Relaxed structures from a DFT study of interstitial Ru in GeO2 (P42/mnm)

They can include metastable forms and reference structures, such as a clean host or a free molecule. Learned potentials proposed many of the starting structures, and made any amorphous part.

A periodic cell (Ge32O64Ru, charge +2), relaxed in r2SCAN:
97
Lattice="0 8.8233 -5.7402 8.8233 0 -5.7402 -8.8233 0 -5.7402" pbc="T T T"
O 0.6 7.842 -15.795
O -1.44 7.473 -14.343
Ge -0.178 8.806 -14.317
O 0.84 3.524 -12.917
O -0.843 5.287 -12.942
Ge -2.22 6.578 -12.912
Ge 2.187 6.647 -12.912
O -3.577 7.909 -12.935
O 0.815 7.948 -12.943
O 5.247 7.908 -12.912
O -1.363 3.091 -11.48
Ge -0.021 4.438 -11.513
O -3.038 5.708 -11.485
O 1.355 5.748 -11.497
O -1.36 7.474 -11.499
O 3.038 7.501 -11.492
O 7.383 7.473 -11.506
Ge -0.005 8.814 -11.479
Ge 8.646 8.805 -11.535
O -5.815 7.577 -11.391
Ru 2.197 0.188 -10.055
O -0.916 0.87 -10.055
Ge -2.237 2.211 -10.054
Ge 2.202 2.494 -10.052
O -3.573 3.52 -10.053
O 5.243 3.536 -10.053
O 0.805 3.591 -10.054
O -5.216 5.236 -10.053
O -0.835 5.287 -10.053
O 3.533 5.262 -10.055
Ge -6.595 6.38 -10.054
Ge -2.173 6.582 -10.054
Ge 2.191 6.62 -10.053
Ge 6.584 6.594 -10.054
O -3.507 7.889 -10.053
O 0.837 7.936 -10.054
O 5.238 7.946 -10.053
O -5.815 7.578 -8.718
O -3.059 1.339 -8.602
O 1.258 1.315 -8.587
O -5.765 3.065 -8.612
O -1.363 3.089 -8.627
O 3.04 3.105 -8.577
O 7.473 3.105 -8.621
Ge -4.392 4.377 -8.601
Ge -0.02 4.437 -8.595
Ge 4.419 4.439 -8.615
O -7.452 5.728 -8.596
O -3.039 5.707 -8.623
O 1.356 5.746 -8.612
O 5.761 5.728 -8.621
O -1.361 7.474 -8.608
O 3.039 7.5 -8.615
Ge -0.005 8.814 -8.629
O -0.871 0.882 -7.153
O 3.583 0.855 -7.223
Ge -6.623 2.172 -7.207
Ge -2.186 2.243 -7.194
Ge 2.202 2.174 -7.162
Ge 6.637 2.244 -7.171
O -3.571 3.535 -7.166
O 0.839 3.522 -7.19
O 5.252 3.537 -7.201
O -5.25 5.324 -7.209
O -0.843 5.286 -7.166
O 3.575 5.325 -7.158
Ge -2.221 6.576 -7.197
Ge 2.186 6.646 -7.197
O 0.815 7.947 -7.166
O -5.241 0.854 -7.144
Ge -4.213 0.021 -5.77
O -7.566 1.315 -5.78
O -2.944 1.344 -5.772
O 5.763 1.338 -5.765
O -5.784 3.102 -5.79
O 3.058 3.066 -5.755
Ge -4.404 4.438 -5.753
Ge 4.431 4.378 -5.766
O 1.373 5.726 -5.772
Ge 4.404 0.005 -5.746
O 1.364 1.317 -5.74
O -1.349 3.105 -5.746
Ge -0.005 4.394 -5.747
O -3.063 5.727 -5.746
O -0.832 0.875 -4.314
O 3.566 0.876 -4.314
O -4.836 1.02 -4.313
Ge -2.173 2.238 -4.314
Ge 2.212 2.2 -4.314
O 0.875 3.559 -4.314
O -0.828 5.301 -4.314
Ge -4.211 0.02 -2.856
Ge 4.404 0.005 -2.881
O -2.943 1.344 -2.855
O 1.363 1.317 -2.888
Ge -0.006 4.394 -2.881
O -0.872 0.883 -1.476

A periodic cell (Ge32O64Ru, charge +4, atomic moments summing to 1.9 μB), relaxed in r2SCAN:
97
Lattice="0 8.8233 -5.7402 8.8233 0 -5.7402 -8.8233 0 -5.7402" pbc="T T T"
O 0.885 8.02 -15.903
O -1.298 7.454 -14.375
O 1.278 5.781 -14.318
Ge 4.403 8.799 -14.318
O 0.844 3.642 -12.917
O -0.891 5.263 -12.911
Ge -2.161 6.604 -12.911
Ge 2.197 6.628 -12.895
O -3.501 7.976 -12.947
O 0.882 8.001 -12.919
O 5.267 7.954 -12.915
O 1.198 1.577 -11.474
O -1.333 3.033 -11.474
O 3.07 3.082 -11.474
Ge -4.37 4.378 -11.474
Ge 4.418 4.447 -11.474
Ge -0.047 4.451 -11.474
O -3.083 5.795 -11.474
O 1.314 5.791 -11.474
O 5.715 5.763 -11.474
O -5.614 7.249 -11.474
O -1.352 7.507 -11.474
O 3.077 7.46 -11.474
Ge 4.4 8.805 -11.474
Ge 8.416 8.788 -11.474
O 5.291 3.571 -10.052
Ge 2.198 6.628 -10.053
O -0.915 0.851 -10.002
Ge -2.254 2.223 -10.038
Ge 2.181 2.437 -9.975
O -3.525 3.564 -10.038
O 0.843 3.642 -10.031
O -5.259 5.185 -10.03
O -0.891 5.264 -10.037
O 3.524 5.251 -10.021
Ge -6.598 6.389 -9.976
Ge -2.162 6.604 -10.038
Ge 6.567 6.569 -10.013
O -3.501 7.976 -10.001
O 0.882 8 -10.03
O 5.267 7.953 -10.033
O 1.367 1.373 -8.656
O -5.784 7.453 -8.656
Ge 0.004 0.028 -8.577
O -3.118 1.373 -8.574
O 5.705 1.372 -8.634
O -5.693 3.045 -8.63
O 3.13 3.045 -8.578
O -1.337 3.056 -8.629
O 7.486 3.056 -8.579
Ge -4.366 4.402 -8.588
Ge -0.049 4.424 -8.588
Ge 4.458 4.402 -8.62
Ge 8.774 4.423 -8.62
O -3.079 5.77 -8.63
O 1.279 5.781 -8.63
O 5.743 5.77 -8.578
O -1.298 7.455 -8.574
O 3.04 7.453 -8.552
Ge 4.404 8.8 -8.63
O 3.526 0.826 -7.179
O -0.86 0.873 -7.174
Ge 2.21 2.198 -7.156
Ge 6.569 2.223 -7.169
Ge -2.161 2.256 -7.194
Ge -6.641 2.436 -7.233
O -3.532 3.571 -7.155
O 0.884 3.575 -7.187
O 5.298 3.563 -7.169
O 3.564 5.185 -7.178
O -5.3 5.251 -7.187
O -0.883 5.255 -7.156
Ge 2.225 6.389 -7.232
Ge -2.256 6.569 -7.195
O -5.302 0.807 -7.046
O 0.884 8.02 -7.045
Ru -6.62 0.001 -5.734
Ge -4.009 0.038 -5.734
Ge 0.008 0.021 -5.734
O 5.759 1.319 -5.734
O -2.985 1.443 -5.734
O 1.332 1.367 -5.734
O 3.094 3.036 -5.734
O -1.308 3.063 -5.734
Ge -0.01 4.379 -5.734
O 1.337 5.743 -5.734
O -1.432 7.382 -5.734
O -5.301 0.806 -4.423
O 3.526 0.826 -4.289
O -0.86 0.873 -4.294
Ge 2.21 2.199 -4.313
Ge -2.161 2.256 -4.274
O 0.884 3.575 -4.281
O -0.884 5.255 -4.312
Ge 0.004 0.028 -2.891
O 1.367 1.373 -2.813
O -0.916 0.85 -1.467

A periodic cell (Ge32O64Ru), relaxed in r2SCAN:
97
Lattice="0 8.8233 -5.7402 8.8233 0 -5.7402 -8.8233 0 -5.7402" pbc="T T T"
O 0.923 7.906 -15.634
O 1.344 5.773 -14.326
O -1.35 7.462 -14.346
Ge 0.014 8.817 -14.315
O 0.908 3.771 -12.993
O -0.892 5.284 -12.906
Ge -2.201 6.608 -12.91
Ge 2.224 6.623 -12.897
O -3.548 7.978 -12.906
O 0.87 7.956 -12.884
O 5.309 7.957 -12.886
O 0.939 1.886 -11.75
O -1.362 3.072 -11.486
O 3.086 3.111 -11.485
Ge 0.009 4.41 -11.487
O -3.076 5.75 -11.484
O 1.357 5.769 -11.469
O 5.747 5.75 -11.477
O 7.426 7.42 -11.466
O -1.343 7.467 -11.485
O 3.097 7.463 -11.467
Ge 0.005 8.816 -11.48
Ge 4.413 8.821 -11.459
O -5.71 7.395 -11.419
O 0.883 7.955 -10.074
O -0.932 0.836 -9.999
Ge -2.23 2.209 -10.031
Ge 2.151 2.199 -10.046
O -3.538 3.551 -10.044
O 0.854 3.585 -10.025
O 5.299 3.557 -10.037
O -5.254 5.227 -10.029
O -0.859 5.248 -10.05
O 3.574 5.272 -10.038
Ge -6.582 6.526 -9.981
Ge -2.168 6.571 -10.049
Ge 2.223 6.607 -10.044
Ge 6.566 6.603 -10.017
O -3.462 7.899 -10.018
O 5.266 7.979 -10.014
Ge -4.459 0.011 -8.577
O -3.119 1.369 -8.574
O 5.785 1.373 -8.597
O 3.062 3.039 -8.614
O -5.715 3.063 -8.645
O -1.34 3.055 -8.612
O 7.504 3.085 -8.6
Ge -4.378 4.402 -8.593
Ge 0.012 4.402 -8.603
Ge 4.396 4.381 -8.615
Ge 8.785 4.476 -8.633
O -3.054 5.724 -8.61
O 1.395 5.682 -8.647
O 5.733 5.753 -8.588
O -5.692 7.443 -8.583
O -1.341 7.43 -8.623
O 3.086 7.451 -8.594
Ge -4.343 8.793 -8.576
Ge 0.033 8.784 -8.642
O 1.292 1.369 -8.51
O 0.807 7.768 -7.338
O -0.88 0.835 -7.164
O 3.575 0.843 -7.16
Ge -2.174 2.22 -7.177
Ge 2.216 2.193 -7.161
Ge 6.606 2.234 -7.181
Ge -6.657 2.412 -7.226
O 5.262 3.548 -7.175
O -3.524 3.553 -7.164
O 0.876 3.566 -7.161
O 3.546 5.244 -7.167
O -5.262 5.26 -7.178
O -0.854 5.257 -7.174
Ge 2.184 6.537 -7.2
Ge -2.209 6.577 -7.192
O -5.363 0.846 -7.062
Ge 8.51 0.03 -5.808
Ge -4.206 0.006 -5.682
O 5.764 1.344 -5.731
O -2.986 1.367 -5.744
O 1.339 1.351 -5.73
O -1.318 3.068 -5.732
O 3.077 3.051 -5.731
Ge -4.402 4.405 -5.733
Ge 0.011 4.408 -5.738
Ge 4.42 4.397 -5.738
O 1.352 5.747 -5.716
Ru -6.922 0.224 -5.538
O -0.849 0.843 -4.306
O -4.982 0.877 -4.262
O 3.537 0.852 -4.288
Ge -2.171 2.221 -4.283
Ge 2.186 2.2 -4.312
O 0.869 3.582 -4.297
O -0.88 5.286 -4.321
O 1.339 1.377 -2.877
O -0.994 0.789 -1.546

A periodic cell (Ge32O64Ru, charge +3, atomic moments summing to 1 μB), relaxed in r2SCAN:
97
Lattice="0 8.8233 -5.7402 8.8233 0 -5.7402 -8.8233 0 -5.7402" pbc="T T T"
O 0.92 8 -15.869
O -1.304 7.462 -14.368
O 1.299 5.779 -14.333
Ge 4.394 8.807 -14.325
O 0.843 3.669 -12.927
O -0.891 5.274 -12.914
Ge -2.174 6.608 -12.91
Ge 2.206 6.628 -12.905
O -3.512 7.979 -12.94
O 0.88 7.994 -12.92
O 5.271 7.965 -12.916
O 1.188 1.669 -11.466
O -1.332 3.043 -11.474
O 3.085 3.116 -11.475
Ge -4.375 4.369 -11.474
Ge -0.043 4.46 -11.473
Ge 4.422 4.45 -11.475
O -3.085 5.784 -11.475
O 1.321 5.797 -11.475
O 5.732 5.773 -11.474
O -5.605 7.157 -11.483
O -1.353 7.5 -11.474
O 3.077 7.466 -11.476
Ge 4.401 8.814 -11.474
Ge 8.508 8.809 -11.475
O 5.297 3.567 -10.054
O -0.904 0.848 -10.008
Ge -2.242 2.22 -10.038
Ge 2.162 2.423 -10.004
O -3.525 3.553 -10.035
O 0.844 3.671 -10.019
O -5.26 5.158 -10.02
O -0.893 5.274 -10.035
O 3.54 5.263 -10.023
Ge -6.577 6.405 -10.005
Ge -2.175 6.607 -10.039
Ge 2.207 6.628 -10.047
Ge 6.58 6.587 -10.017
O -3.514 7.978 -10.007
O 0.88 7.993 -10.031
O 5.272 7.964 -10.033
O -5.764 7.448 -8.652
Ge 0.011 0.023 -8.585
O -3.112 1.364 -8.58
O 1.348 1.381 -8.647
O 5.713 1.365 -8.627
O -5.716 3.047 -8.615
O 3.107 3.049 -8.59
O -1.337 3.056 -8.624
O 7.487 3.056 -8.584
Ge -4.37 4.391 -8.583
Ge -0.045 4.434 -8.584
Ge 4.454 4.391 -8.624
Ge 8.779 4.434 -8.624
O -3.079 5.77 -8.624
O 1.3 5.777 -8.619
O 5.745 5.771 -8.584
O 3.06 7.446 -8.56
O -1.306 7.461 -8.581
Ge 4.396 8.804 -8.622
O 3.528 0.834 -7.178
O -0.864 0.862 -7.174
Ge -2.173 2.238 -7.192
Ge 2.202 2.199 -7.16
Ge 6.582 2.22 -7.17
Ge -6.664 2.421 -7.202
O -3.526 3.567 -7.154
O 0.868 3.563 -7.184
O 5.3 3.552 -7.172
O 3.563 5.156 -7.189
O -5.283 5.265 -7.186
O -0.889 5.259 -7.154
Ge 2.244 6.404 -7.206
Ge -2.244 6.587 -7.192
O -5.336 0.828 -7.08
O 0.915 7.994 -7.085
Ru -6.62 0.003 -5.734
Ge -4.102 0.018 -5.733
Ge 0.007 0.012 -5.734
O 5.761 1.327 -5.734
O -3.015 1.412 -5.733
O 1.33 1.359 -5.733
O 3.087 3.03 -5.732
O -1.325 3.052 -5.734
Ge -0.015 4.375 -5.733
O 1.322 5.71 -5.733
O -1.401 7.414 -5.735
O -5.331 0.834 -4.383
O 3.528 0.832 -4.288
O -0.864 0.861 -4.293
Ge -2.172 2.238 -4.276
Ge 2.202 2.197 -4.305
O 0.868 3.561 -4.282
O -0.889 5.259 -4.314
Ge 0.013 0.019 -2.884
O 1.347 1.379 -2.816
O -0.903 0.848 -1.461

A periodic cell (Ge32O64Ru, charge +4, atomic moments summing to 1.9 μB), relaxed in r2SCAN:
97
Lattice="0 8.8233 -5.7402 8.8233 0 -5.7402 -8.8233 0 -5.7402" pbc="T T T"
O 0.968 7.941 -15.781
O -1.304 7.453 -14.384
O 1.307 5.767 -14.315
Ge 0.045 8.811 -14.332
Ge 4.405 8.799 -14.319
O 0.838 3.654 -12.924
O -0.904 5.268 -12.914
Ge -2.177 6.622 -12.908
Ge 2.198 6.607 -12.9
O -3.504 8.006 -12.947
O 0.891 7.982 -12.906
O 5.338 7.985 -12.885
O 1.193 1.685 -11.476
O -1.359 3.064 -11.474
Ge -4.42 4.421 -11.473
Ge 4.421 4.423 -11.474
Ge -0.033 4.471 -11.474
O -3.105 5.808 -11.474
O 1.317 5.786 -11.474
O 5.725 5.769 -11.474
O -5.625 7.276 -11.471
O 3.076 7.427 -11.474
O -1.348 7.495 -11.474
Ge 4.335 8.744 -11.474
Ru -6.883 8.78 -11.479
O -3.566 3.567 -10.053
O 5.337 7.985 -10.062
Ge -2.243 2.353 -9.962
Ge 2.167 2.404 -10.004
O 5.306 3.579 -10.048
O 0.838 3.653 -10.024
O -5.277 5.193 -10.015
O 3.531 5.248 -10.036
O -0.904 5.269 -10.033
Ge -6.594 6.444 -9.979
Ge 6.586 6.518 -10.001
Ge -2.177 6.622 -10.04
Ge 2.198 6.607 -10.047
O -3.503 8.007 -10.001
O 0.89 7.982 -10.043
O -0.891 0.939 -9.941
O -3.134 1.4 -8.577
O 1.355 1.372 -8.637
O 5.689 1.4 -8.632
O -5.702 3.03 -8.614
O 3.121 3.03 -8.595
O -1.342 3.099 -8.575
Ge -4.399 4.401 -8.575
Ge -0.022 4.441 -8.588
Ge 4.424 4.401 -8.632
Ge 8.802 4.441 -8.62
O -3.093 5.767 -8.636
O 1.308 5.767 -8.632
O 5.73 5.768 -8.572
O -5.716 7.426 -8.6
O 3.105 7.427 -8.605
O -1.304 7.454 -8.564
Ge 0.043 8.813 -8.619
Ge 4.405 8.8 -8.629
O -0.864 0.847 -7.185
O 3.563 0.84 -7.159
Ge -2.175 2.22 -7.166
Ge 2.201 2.202 -7.163
Ge -6.655 2.405 -7.204
Ge 6.579 2.353 -7.246
O -3.518 3.579 -7.159
O 0.884 3.568 -7.187
O 5.256 3.567 -7.154
O -5.292 5.247 -7.171
O 3.547 5.193 -7.192
Ge 2.23 6.442 -7.227
Ge -2.238 6.518 -7.206
O 0.963 7.943 -7.165
O -0.87 5.249 -7.15
O -5.428 0.757 -7.042
Ge -4.169 0.002 -5.734
Ge 0.004 0.015 -5.735
Ge 7.515 0.232 -5.734
O 5.916 1.232 -5.734
O -3.06 1.405 -5.734
O 1.342 1.355 -5.734
O -1.309 3.038 -5.734
O 3.086 3.037 -5.734
O -5.723 3.09 -5.733
Ge 0.016 4.372 -5.734
O 1.356 5.726 -5.734
O -1.305 7.341 -5.734
O -5.43 0.752 -4.431
O -0.865 0.847 -4.285
O 3.562 0.84 -4.309
Ge -2.175 2.22 -4.302
Ge 2.2 2.202 -4.306
O 0.884 3.568 -4.282
O -0.87 5.248 -4.319
O -1.343 3.099 -2.893
O 1.354 1.372 -2.832
O -0.892 0.939 -1.528

A periodic cell (Ge32O64Ru, charge +3, atomic moments summing to 1 μB), relaxed in r2SCAN:
97
Lattice="0 8.8233 -5.7402 8.8233 0 -5.7402 -8.8233 0 -5.7402" pbc="T T T"
O 0.891 7.967 -15.772
O 1.32 5.771 -14.341
O -1.305 7.421 -14.328
Ge 0.016 8.796 -14.34
O 0.908 3.536 -12.935
O -0.881 5.193 -12.884
Ge -2.178 6.564 -12.929
Ge 2.193 6.607 -12.941
O -3.466 7.979 -12.87
O 0.875 7.986 -12.859
O 5.358 7.977 -12.934
O -1.341 2.947 -11.481
Ge -0.019 4.188 -11.521
O 1.266 5.691 -11.486
O -3.092 5.775 -11.496
O 5.735 5.755 -11.462
O -5.731 7.449 -11.466
O 3.131 7.446 -11.535
Ge -8.809 8.797 -11.463
O -1.178 7.37 -11.339
O -0.877 0.8 -10.031
Ge -2.221 2.153 -10.032
Ge 2.22 2.153 -10.031
O 0.879 3.49 -10.031
O -3.502 3.579 -10.031
O 5.295 3.571 -10.032
O -0.962 5.015 -10.032
O 3.56 5.191 -10.031
O -5.259 5.265 -10.031
Ge -6.613 6.611 -10.031
Ge -2.448 6.609 -10.031
Ru 0.217 6.578 -10.032
Ge 6.632 6.583 -10.03
Ge 2.595 6.67 -10.034
O 5.271 7.929 -10.031
O -3.545 8.018 -10.032
O 1.041 8.347 -10.033
O -1.176 7.37 -8.728
Ge -4.355 0.009 -8.587
Ge 4.397 0.006 -8.583
O -3.087 1.347 -8.597
O 1.339 1.344 -8.578
O 5.717 1.366 -8.605
O -1.342 2.947 -8.581
O -5.699 3.035 -8.596
O 3.102 3.026 -8.608
Ge -4.427 4.386 -8.598
Ge 4.439 4.369 -8.573
O 1.263 5.693 -8.579
O -3.091 5.774 -8.566
O 5.736 5.755 -8.598
O -5.732 7.45 -8.597
Ge -0.02 4.189 -8.54
O 3.13 7.444 -8.53
O -5.273 0.82 -7.176
O -0.917 0.808 -7.173
Ge 2.261 2.204 -7.174
Ge 6.584 2.18 -7.18
O -3.524 3.564 -7.178
O -0.881 5.194 -7.176
O 3.513 5.229 -7.173
O 0.875 7.985 -7.204
O 3.552 0.82 -7.147
Ge -6.565 2.203 -7.149
Ge -2.241 2.179 -7.141
O 0.91 3.538 -7.128
O 5.3 3.563 -7.144
O -5.308 5.231 -7.15
Ge -2.18 6.561 -7.131
Ge 2.192 6.607 -7.122
Ge 0.036 0.202 -5.755
Ge -4.428 0.006 -5.741
Ge 4.47 0.008 -5.736
O -7.484 1.343 -5.744
O 5.737 1.345 -5.726
O -3.108 1.366 -5.717
O 1.358 1.452 -5.746
O -5.724 3.028 -5.715
O -1.327 3.026 -5.735
O 3.125 3.035 -5.725
Ge -4.385 4.37 -5.749
Ge 0.004 4.392 -5.711
Ge 4.397 4.386 -5.724
O 1.319 5.771 -5.721
O -1.308 7.421 -5.733
O -5.294 0.814 -4.292
O 3.543 0.803 -4.292
O -0.916 0.88 -4.292
Ge -2.229 2.228 -4.291
Ge 2.256 2.228 -4.29
O 0.898 3.573 -4.29
O -0.883 5.225 -4.291
Ge 0.002 4.392 -2.87
Ge 0.036 0.199 -2.829
O 1.357 1.451 -2.838
O -1.328 3.026 -2.847
O -0.915 0.807 -1.412

A periodic cell (Ge78O156Ru, charge +2), relaxed in r2SCAN:
235
Lattice="0 13.235 2.8701 -13.235 0 2.8701 8.8233 4.4117 11.4803" pbc="T T T"
O -5.243 0.873 1.421
O -0.947 0.879 1.434
Ge -2.255 2.248 1.431
O -0.88 5.293 1.434
O -7.327 1.358 2.843
O 1.24 1.312 2.902
O -3.08 1.366 2.875
O -5.727 3.112 2.859
O -1.367 3.081 2.873
Ge -4.407 4.454 2.864
Ge -0.053 4.45 2.895
O -7.461 5.768 2.872
O -3.061 5.77 2.863
O 1.339 5.762 2.873
O -1.361 7.476 2.872
Ge -0.037 8.802 2.865
O -9.234 1.001 4.305
Ge -2.243 2.24 4.317
Ge 2.196 2.176 4.322
Ge -6.538 2.255 4.304
Ge -11.04 2.524 4.306
O -7.952 3.546 4.305
O 0.842 3.54 4.291
O -12.448 3.606 4.306
O -3.553 3.586 4.303
O -9.692 5.24 4.307
O -5.256 5.298 4.308
O -0.869 5.287 4.325
Ge -11.037 6.623 4.308
Ge -6.598 6.625 4.301
Ge -2.222 6.622 4.307
Ge 2.211 6.616 4.304
O -3.562 7.948 4.297
O -7.965 7.957 4.288
O 0.863 7.987 4.303
O -9.668 9.73 4.339
O -5.261 9.66 4.305
O -0.865 9.693 4.305
Ge -6.581 10.996 4.299
Ge -2.271 10.989 4.306
O 0.595 12.293 4.305
O -3.566 12.37 4.3
O -5.725 3.109 5.749
O -1.353 3.075 5.746
O 3.058 3.052 5.729
Ge -8.779 4.44 5.747
Ge -4.392 4.439 5.748
Ge 0.003 4.405 5.745
O -7.461 5.768 5.734
O -3.057 5.765 5.748
O 1.347 5.761 5.73
O -10.166 7.478 5.737
O -5.762 7.478 5.745
O -1.36 7.476 5.739
O 3.064 7.488 5.736
Ge -8.777 8.792 5.722
Ge -4.407 8.789 5.741
Ge -0.035 8.8 5.745
O -7.441 10.141 5.737
O -3.085 10.134 5.75
O -11.883 10.158 5.725
O -5.739 11.876 5.733
Ge -4.407 13.237 5.739
Ge -8.588 13.26 5.721
O -10.177 3.089 5.779
O 1.348 10.16 5.751
O -1.445 11.865 5.755
O -10.232 12 5.846
Ge -0.21 13.226 5.786
O 3.561 9.739 7.135
Ge -6.558 2.238 7.197
Ge -2.207 2.214 7.184
O 0.859 3.549 7.172
O 5.261 3.549 7.17
O -7.953 3.551 7.171
O -3.545 3.566 7.185
O -9.67 5.276 7.171
O -5.258 5.283 7.186
O -0.849 5.273 7.178
O 3.541 5.267 7.162
Ge -6.603 6.608 7.186
Ge -2.195 6.609 7.186
Ge 2.202 6.62 7.167
O -7.951 7.944 7.175
O -3.549 7.94 7.184
O 0.849 7.965 7.169
O -9.614 9.651 7.172
O -5.243 9.654 7.183
O -0.865 9.684 7.174
Ge -10.996 10.793 7.174
Ge -6.554 10.977 7.177
Ge -2.247 10.998 7.201
Ge 2.173 11.066 7.179
O -7.879 12.303 7.175
O -3.563 12.368 7.185
O 0.796 12.371 7.154
Ru -11.039 13.44 7.175
O -5.242 14.106 7.179
O -0.929 14.099 7.221
O -10.234 12.001 8.503
O -5.747 3.082 8.629
O -1.342 3.072 8.619
O 3.054 3.065 8.605
Ge -8.824 4.407 8.607
Ge -4.395 4.421 8.617
Ge 0.006 4.411 8.613
Ge 4.396 4.414 8.6
O -7.476 5.756 8.613
O -3.05 5.753 8.621
O 1.347 5.761 8.603
O 5.732 5.771 8.601
O -5.762 7.474 8.623
O -1.343 7.476 8.615
O 3.052 7.498 8.594
Ge -8.78 8.794 8.625
Ge -4.397 8.791 8.623
Ge -0.003 8.823 8.612
Ge 4.392 8.854 8.597
O -7.442 10.142 8.615
O -3.069 10.147 8.632
O 1.342 10.178 8.599
O -5.738 11.878 8.622
O -1.361 11.873 8.617
O 3.038 11.923 8.588
Ge -4.398 13.237 8.622
Ge -0.024 13.225 8.628
Ge -8.59 13.259 8.629
Ge 4.408 13.253 8.604
O -7.327 14.592 8.636
O -3.08 14.604 8.623
O 1.342 14.56 8.61
O -5.266 5.273 10.048
O 3.543 5.275 10.036
Ge 2.204 6.622 10.031
Ge 6.571 6.651 10.033
O 0.858 7.967 10.045
O 5.249 7.994 10.033
O 3.544 9.715 10.027
Ge -6.576 10.998 10.05
Ge 2.189 11.04 10.037
O 0.843 12.373 10.048
O 5.253 12.38 10.03
O -9.644 14.09 9.992
O 3.546 14.102 10.032
Ge 2.198 15.44 10.047
O -3.553 3.55 10.053
O 0.857 3.554 10.053
O -0.847 5.277 10.052
Ge -6.619 6.607 10.051
Ge -2.195 6.612 10.05
O -3.545 7.941 10.061
O -7.972 7.964 10.06
O -5.248 9.664 10.053
O -0.86 9.677 10.051
Ge -2.205 11.023 10.062
O -7.949 12.343 10.061
O -3.542 12.373 10.056
O -5.24 14.104 10.063
O -0.866 14.096 10.053
Ge 8.614 4.404 11.435
Ge -4.426 4.399 11.471
Ge 0.01 4.427 11.481
Ge 4.405 4.413 11.468
O -3.054 5.73 11.485
O 1.362 5.768 11.485
O 5.739 5.776 11.466
O -5.769 7.481 11.48
O -1.343 7.463 11.494
O 3.073 7.503 11.453
O 7.453 7.493 11.472
Ge -4.4 8.807 11.488
Ge 0.002 8.823 11.482
Ge 4.403 8.861 11.465
O -7.473 10.174 11.473
O -3.056 10.158 11.496
O 1.343 10.174 11.476
O 5.757 10.185 11.465
O -5.749 11.889 11.479
O -1.348 11.889 11.492
O 3.047 11.902 11.466
Ge -4.396 13.235 11.489
Ge -0.008 13.239 11.488
Ge 4.392 13.233 11.468
O -7.466 14.587 11.468
O -3.056 14.587 11.492
O 1.339 14.582 11.48
O 5.744 14.568 11.464
O -5.338 5.276 12.869
Ge -2.207 6.585 12.901
Ge 2.263 6.655 12.888
O -3.565 7.944 12.937
O 0.871 7.964 12.918
O 5.257 7.998 12.903
O -5.277 9.696 12.896
O -0.846 9.688 12.922
O 3.552 9.712 12.902
Ge -2.203 11.031 12.924
Ge 2.196 11.045 12.902
Ge 6.602 11.048 12.902
Ge -6.627 11.051 12.904
O -3.546 12.38 12.927
O 0.846 12.381 12.921
O 5.255 12.372 12.901
O -5.268 14.097 12.917
O -0.861 14.107 12.927
O 3.544 14.09 12.906
O 7.957 14.099 12.918
Ge -6.623 15.438 12.913
Ge -2.204 15.448 12.92
Ge 2.203 15.44 12.913
Ge 6.571 15.417 12.894
O 5.25 16.784 12.901
O -0.812 5.263 12.965
O -3.168 5.722 14.319
O -1.349 7.497 14.314
Ge -4.465 8.864 14.326
Ge 0.044 8.852 14.343
O -5.765 11.898 14.343
O 3.057 11.893 14.34
Ge 4.396 13.22 14.338
O 5.734 14.551 14.339
O 3.07 16.291 14.346
O 7.377 16.279 14.336
O -3.067 10.166 14.355
O -1.35 11.896 14.366
Ge -4.414 13.242 14.35
Ge -0.009 13.255 14.354
O -3.061 14.59 14.361
O 1.353 14.576 14.351
O -5.776 16.289 14.35
O -1.358 16.328 14.371
O -3.564 12.378 15.789
Ge -2.231 15.475 15.779
O -3.611 16.779 15.81
O 0.881 16.754 15.769
